Relaxed structures: GaAs

In GaAs, one As atom in 16 was replaced by Sn, Sb or Te. All runs used one cell of 32 atoms, in which the atoms and the lattice relaxed.

Sn substituting for As in GaAs (F-43m), 1 in 16, relaxed in PBE (GPAW):
{"group": "I-43m", "cell": {"a": 11.595}, "sites": [["As", "6b", 0, 0, 0.5], ["As", "24g", 0.0005, 0.2518, 0.2518], ["Ga", "8c", 0.1295, 0.1295, 0.1295], ["Ga", "24g", 0.1239, 0.1239, 0.6253], ["Sn", "2a", 0, 0, 0]]}

Sb substituting for As in GaAs (F-43m), 1 in 16, relaxed in PBE (GPAW):
{"group": "I-43m", "cell": {"a": 11.591}, "sites": [["As", "6b", 0, 0, 0.5], ["As", "24g", 0.0001, 0.2518, 0.2518], ["Ga", "8c", 0.1311, 0.1311, 0.1311], ["Ga", "24g", 0.124, 0.124, 0.6248], ["Sb", "2a", 0, 0, 0]]}

Te substituting for As in GaAs (F-43m), 1 in 16, relaxed in PBE (GPAW):
{"group": "I-43m", "cell": {"a": 11.643}, "sites": [["As", "6b", 0, 0, 0.5], ["As", "24g", 0.0012, 0.2521, 0.7479], ["Ga", "8c", 0.1357, 0.1357, 0.1357], ["Ga", "24g", 0.1239, 0.1239, 0.6243], ["Te", "2a", 0, 0, 0]]}
